Relaxed structures: Cd5Hg2Te7

One point defect at a time was put into Cd5Hg2Te7: Hg-on-Te antisite (site 6 of 7); Hg vacancy (site 1 of 2). The perfect cell has 42 atoms. Its lattice was held, and the atoms relaxed.

Cd5Hg2Te7 (Cm), relaxed in r2SCAN:
{"group": "Cm", "cell": {"a": 8.042, "b": 4.643, "c": 26.624, "beta": 95.78}, "sites": [["Cd", "2a", 0.1429, 0, 0.4286], ["Cd", "2a", 0.2144, 0.5, 0.1431], ["Cd", "2a", 0.2858, 0, 0.8574], ["Cd", "2a", 0.3572, 0.5, 0.5715], ["Cd", "2a", 0.4286, 0, 0.2858], ["Hg", "2a", 0.0714, 0.5, 0.7141], ["Hg", "2a", 0.5, 0.5, 0], ["Te", "2a", 0.0356, 0.5, 0.6067], ["Te", "2a", 0.1071, 0, 0.3213], ["Te", "2a", 0.1787, 0.5, 0.036], ["Te", "2a", 0.2501, 0, 0.7502], ["Te", "2a", 0.3214, 0.5, 0.4641], ["Te", "2a", 0.3929, 0, 0.1786], ["Te", "2a", 0.4642, 0.5, 0.8926]]}

Cd5Hg2Te7 (Cm), relaxed in PBEsol:
{"group": "Cm", "cell": {"a": 7.962, "b": 4.597, "c": 26.345, "beta": 95.78}, "sites": [["Cd", "2a", 0.1429, 0, 0.4285], ["Cd", "2a", 0.2144, 0.5, 0.1433], ["Cd", "2a", 0.2858, 0, 0.8574], ["Cd", "2a", 0.3571, 0.5, 0.5713], ["Cd", "2a", 0.4286, 0, 0.2859], ["Hg", "2a", 0.0713, 0.5, 0.7141], ["Hg", "2a", 0.5, 0.5, 0.0001], ["Te", "2a", 0.0355, 0.5, 0.6066], ["Te", "2a", 0.1071, 0, 0.3213], ["Te", "2a", 0.1787, 0.5, 0.0361], ["Te", "2a", 0.2501, 0, 0.7502], ["Te", "2a", 0.3214, 0.5, 0.464], ["Te", "2a", 0.3929, 0, 0.1786], ["Te", "2a", 0.4642, 0.5, 0.8926]]}

A neutral Hg-on-Te antisite (site 6 of 7) in Cd5Hg2Te7 (Cm), 42-atom cell, spin-polarized, relaxed in r2SCAN:
42
Lattice="-6.9648 4.0212 0 6.9648 4.0212 0 -2.3216 -1.3404 -26.489" pbc="T T T"
Te -0.018 0.005 -25.522
Te -2.326 4.003 -25.522
Te 2.328 4.025 -25.537
Cd -6.959 4.005 -22.702
Cd -2.333 4.034 -22.702
Cd 2.324 4.023 -22.719
Te 2.311 1.346 -21.766
Te 0 5.35 -21.766
Hg -2.323 1.339 -21.718
Cd -4.637 5.364 -18.939
Cd 0.006 5.366 -18.939
Cd -2.304 1.351 -18.782
Te -4.651 2.692 -17.992
Te 0.029 2.698 -17.979
Te -2.315 6.69 -17.992
Cd -4.645 2.683 -15.127
Cd 0.005 2.684 -15.116
Cd -2.321 6.699 -15.127
Te -0.002 0.001 -14.204
Te -2.322 4.019 -14.204
Te 2.328 4.025 -14.202
Cd -6.965 4.02 -11.343
Cd -2.322 4.022 -11.343
Cd 2.322 4.021 -11.342
Te -2.321 1.341 -10.424
Te 2.321 1.34 -10.424
Te 0 5.361 -10.424
Hg -2.321 1.341 -7.564
Hg 2.321 1.34 -7.561
Hg -0.001 5.361 -7.561
Te -4.644 2.68 -6.631
Te -0.001 2.68 -6.629
Te 4.642 2.681 -6.631
Cd -4.645 2.68 -3.793
Cd -0.004 2.679 -3.788
Cd 4.641 2.679 -3.793
Te -6.967 4.017 -2.853
Te -2.326 4.021 -2.853
Te 2.32 4.02 -2.856
Hg -2.329 4.023 -0.01
Hg 2.318 4.019 -0.014
Hg -0.002 8.035 -0.01

A neutral Hg-on-Te antisite (site 6 of 7) in Cd5Hg2Te7 (Cm), 42-atom cell, spin-polarized, relaxed in PBEsol:
42
Lattice="-6.8955 3.9811 0 6.8955 3.9811 0 -2.2985 -1.327 -26.2108" pbc="T T T"
Te -0.011 0.004 -25.256
Te -2.3 3.969 -25.256
Te 2.306 3.985 -25.257
Cd -6.889 3.976 -22.462
Cd -2.3 3.989 -22.462
Cd 2.296 3.98 -22.464
Hg -2.298 1.327 -21.485
Te 2.297 1.329 -21.535
Te 0.001 5.306 -21.535
Cd 2.3 1.328 -18.736
Cd 0.002 5.309 -18.736
Cd -2.295 1.329 -18.593
Te -4.612 2.664 -17.801
Te 0.02 2.665 -17.798
Te -2.297 6.617 -17.801
Cd -4.599 2.655 -14.971
Cd 0.001 2.655 -14.968
Cd -2.299 6.633 -14.971
Te -0.003 0.001 -14.057
Te -2.299 3.978 -14.057
Te 2.301 3.982 -14.057
Cd -6.895 3.981 -11.231
Cd -2.299 3.982 -11.231
Cd 2.298 3.981 -11.232
Te -2.299 1.327 -10.318
Te 2.298 1.327 -10.316
Te 0 5.308 -10.316
Hg -2.296 1.328 -7.492
Hg 2.298 1.327 -7.487
Hg 0 5.308 -7.487
Te -4.597 2.653 -6.56
Te 0 2.654 -6.556
Te 4.597 2.655 -6.56
Cd -4.598 2.654 -3.751
Cd 4.596 2.653 -3.751
Cd -0.001 2.654 -3.744
Te -6.897 3.978 -2.821
Te -2.302 3.981 -2.821
Te 2.3 3.982 -2.821
Hg -0.001 0.002 -0.005
Hg -2.297 3.979 -0.005
Hg 2.294 3.979 -0.006

A neutral Hg vacancy (site 1 of 2) in Cd5Hg2Te7 (Cm), 42-atom cell, relaxed in r2SCAN:
41
Lattice="-6.9648 4.0212 0 6.9648 4.0212 0 -2.3216 -1.3404 -26.489" pbc="T T T"
Hg -4.641 2.686 -26.259
Hg 0.006 2.68 -26.259
Te -0.166 -0.096 -25.694
Te 2.49 3.929 -25.694
Te -2.317 4.213 -25.694
Cd 0.009 0.005 -22.883
Cd -2.32 4.014 -22.883
Cd 2.317 4.026 -22.883
Te -2.32 1.342 -21.861
Te 2.323 1.341 -21.861
Te 0.002 5.362 -21.861
Cd -2.321 1.344 -19.022
Cd 2.319 1.339 -19.022
Cd 0.004 5.36 -19.022
Te -4.642 2.681 -18.028
Te 0.001 2.681 -18.028
Te 4.644 2.681 -18.036
Cd -4.644 2.681 -15.178
Cd 0 2.68 -15.178
Cd 4.643 2.681 -15.186
Te -0.001 -0.001 -14.198
Te -2.322 4.022 -14.199
Te 2.322 4.02 -14.199
Cd -0.001 -0.001 -11.335
Cd -2.323 4.021 -11.338
Cd 2.321 4.02 -11.338
Te -2.324 1.34 -10.372
Te 2.321 1.34 -10.372
Te -0.001 5.36 -10.372
Hg -2.321 1.338 -7.495
Hg 2.318 1.338 -7.495
Hg -0.001 5.363 -7.495
Te -4.647 2.681 -6.531
Te -0.002 2.677 -6.531
Te 4.643 2.681 -6.531
Cd -0.002 2.616 -3.629
Cd -4.701 2.712 -3.629
Cd 4.696 2.711 -3.63
Te -2.324 4.02 -2.776
Te 2.32 4.02 -2.776
Te -0.003 -0.002 -2.615

A neutral Hg vacancy (site 1 of 2) in Cd5Hg2Te7 (Cm), 42-atom cell, relaxed in PBEsol:
41
Lattice="-6.8955 3.9811 0 6.8955 3.9811 0 -2.2985 -1.327 -26.2108" pbc="T T T"
Hg -4.595 2.659 -26
Hg 0.005 2.653 -26
Te -0.192 -0.111 -25.454
Te 2.492 3.874 -25.455
Te -2.295 4.203 -25.455
Cd 0.007 0.004 -22.667
Cd -2.297 3.976 -22.667
Cd 2.295 3.985 -22.667
Te -2.297 1.33 -21.653
Te 2.298 1.327 -21.653
Te 0.003 5.308 -21.653
Cd -2.298 1.333 -18.839
Cd 2.296 1.325 -18.839
Cd 0.005 5.306 -18.839
Te 4.598 2.655 -17.862
Te -4.596 2.655 -17.849
Te 0.001 2.654 -17.849
Cd -4.599 2.655 -15.024
Cd 0 2.652 -15.024
Cd 4.599 2.655 -15.037
Te -2.299 3.983 -14.053
Te 2.3 3.98 -14.053
Te -0.002 -0.001 -14.045
Cd -0.002 -0.001 -11.207
Cd -2.299 3.982 -11.218
Cd 2.299 3.98 -11.218
Te -2.302 1.329 -10.249
Te 2.299 1.328 -10.249
Te 0 5.304 -10.249
Hg -2.3 1.327 -7.4
Hg 2.298 1.327 -7.4
Hg -0.001 5.307 -7.4
Te -0.002 2.647 -6.434
Te -4.604 2.656 -6.434
Te 4.601 2.656 -6.435
Cd -0.002 2.564 -3.566
Cd -4.676 2.697 -3.566
Cd 4.671 2.697 -3.568
Te -2.301 3.98 -2.745
Te 2.296 3.98 -2.745
Te -0.003 -0.002 -2.474
